Relaxed structures: CoAl

The amount of Mn in CoAl was varied, by putting it in place of one Al atom in cells of 64, 32 and 16 atoms. In each cell the atoms and the lattice relaxed.

CoAl (Pm-3m), relaxed in WC (Quantum ESPRESSO):
{"group": "Pm-3m", "cell": {"a": 2.824}, "sites": [["Al", "1b", 0.5, 0.5, 0.5], ["Co", "1a", 0, 0, 0]]}

CoAl (Pm-3m), relaxed in SOGGA11 (VASP):
{"group": "Pm-3m", "cell": {"a": 2.884}, "sites": [["Al", "1b", 0.5, 0.5, 0.5], ["Co", "1a", 0, 0, 0]]}

Mn substituting for Al in CoAl (Pm-3m), 3.12% Mn, spin-polarized, relaxed in PBEsol (VASP):
{"group": "Im-3m", "cell": {"a": 11.292}, "sites": [["Al", "6b", 0, 0, 0.5], ["Al", "8c", 0.25, 0.25, 0.25], ["Al", "12d", 0, 0.25, 0.5], ["Al", "12e", 0, 0, 0.2483], ["Al", "24h", 0, 0.2501, 0.2501], ["Co", "16f", 0.125, 0.125, 0.125], ["Co", "48k", 0.1249, 0.1249, 0.3751], ["Mn", "2a", 0, 0, 0]]}

Mn substituting for Al in CoAl (Pm-3m), 3.12% Mn, spin-polarized, relaxed in SOGGA11 (VASP):
{"group": "Im-3m", "cell": {"a": 11.541}, "sites": [["Al", "6b", 0, 0, 0.5], ["Al", "8c", 0.25, 0.25, 0.25], ["Al", "12d", 0, 0.25, 0.5], ["Al", "12e", 0, 0, 0.2484], ["Al", "24h", 0, 0.2502, 0.2502], ["Co", "16f", 0.1257, 0.1257, 0.1257], ["Co", "48k", 0.1248, 0.3751, 0.3751], ["Mn", "2a", 0, 0, 0]]}

Mn substituting for Al in CoAl (Pm-3m), 3.12% Mn, spin-polarized, relaxed in r2SCAN (our DFT code) (doubtful):
{"group": "Im-3m", "cell": {"a": 11.313}, "sites": [["Al", "6b", 0, 0, 0.5], ["Al", "8c", 0.25, 0.25, 0.25], ["Al", "12d", 0, 0.25, 0.5], ["Al", "12e", 0, 0, 0.2481], ["Al", "24h", 0, 0.25, 0.25], ["Co", "16f", 0.1264, 0.1264, 0.1264], ["Co", "48k", 0.1244, 0.3751, 0.3751], ["Mn", "2a", 0, 0, 0]]}

Mn substituting for Al in CoAl (Pm-3m), 6.25% Mn, spin-polarized, relaxed in PBEsol (VASP):
{"group": "Fm-3m", "cell": {"a": 11.291}, "sites": [["Al", "4a", 0, 0, 0], ["Al", "8c", 0.25, 0.25, 0.25], ["Al", "24d", 0, 0.25, 0.25], ["Al", "24e", 0, 0, 0.2513], ["Co", "32f", 0.1249, 0.1249, 0.1249], ["Co", "32f", 0.1249, 0.1249, 0.3751], ["Mn", "4b", 0, 0, 0.5]]}

Mn substituting for Al in CoAl (Pm-3m), 6.25% Mn, spin-polarized, relaxed in SOGGA11 (VASP):
{"group": "Fm-3m", "cell": {"a": 11.547}, "sites": [["Al", "4a", 0, 0, 0], ["Al", "8c", 0.25, 0.25, 0.25], ["Al", "24d", 0, 0.25, 0.25], ["Al", "24e", 0, 0, 0.2513], ["Co", "32f", 0.1249, 0.1249, 0.1249], ["Co", "32f", 0.1255, 0.1255, 0.3745], ["Mn", "4b", 0, 0, 0.5]]}

Mn substituting for Al in CoAl (Pm-3m), 6.25% Mn, spin-polarized, relaxed in r2SCAN (our DFT code) (doubtful):
{"group": "Fm-3m", "cell": {"a": 11.316}, "sites": [["Al", "4a", 0, 0, 0], ["Al", "8c", 0.25, 0.25, 0.25], ["Al", "24d", 0, 0.25, 0.25], ["Al", "24e", 0, 0, 0.251], ["Co", "32f", 0.1248, 0.1248, 0.1248], ["Co", "32f", 0.1257, 0.1257, 0.3743], ["Mn", "4b", 0, 0, 0.5]]}

Mn substituting for Al in CoAl (Pm-3m), 12.5% Mn, spin-polarized, relaxed in PBEsol (VASP):
{"group": "Pm-3m", "cell": {"a": 5.645}, "sites": [["Al", "1b", 0.5, 0.5, 0.5], ["Al", "3c", 0, 0.5, 0.5], ["Al", "3d", 0, 0, 0.5], ["Co", "8g", 0.2495, 0.2495, 0.2495], ["Mn", "1a", 0, 0, 0]]}

Mn substituting for Al in CoAl (Pm-3m), 12.5% Mn, spin-polarized, relaxed in WC (Quantum ESPRESSO):
{"group": "Pm-3m", "cell": {"a": 5.648}, "sites": [["Al", "1b", 0.5, 0.5, 0.5], ["Al", "3c", 0, 0.5, 0.5], ["Al", "3d", 0, 0, 0.5], ["Co", "8g", 0.2497, 0.2497, 0.2497], ["Mn", "1a", 0, 0, 0]]}

Mn substituting for Al in CoAl (Pm-3m), 12.5% Mn, spin-polarized, relaxed in SOGGA11 (VASP):
{"group": "Pm-3m", "cell": {"a": 5.778}, "sites": [["Al", "1b", 0.5, 0.5, 0.5], ["Al", "3c", 0, 0.5, 0.5], ["Al", "3d", 0, 0, 0.5], ["Co", "8g", 0.2506, 0.2506, 0.2506], ["Mn", "1a", 0, 0, 0]]}

Mn substituting for Al in CoAl (Pm-3m), 12.5% Mn, spin-polarized, relaxed in r2SCAN (our DFT code):
{"group": "Pm-3m", "cell": {"a": 5.66}, "sites": [["Al", "1b", 0.5, 0.5, 0.5], ["Al", "3c", 0, 0.5, 0.5], ["Al", "3d", 0, 0, 0.5], ["Co", "8g", 0.2507, 0.2507, 0.2507], ["Mn", "1a", 0, 0, 0]]}

Mn substituting for Al in CoAl (Pm-3m), 12.5% Mn, spin-polarized, relaxed in HSE06 (our DFT code) (doubtful):
{"group": "Pm-3m", "cell": {"a": 5.676}, "sites": [["Al", "1b", 0.5, 0.5, 0.5], ["Al", "3c", 0, 0.5, 0.5], ["Al", "3d", 0, 0, 0.5], ["Co", "8g", 0.2522, 0.2522, 0.2522], ["Mn", "1a", 0, 0, 0]]}
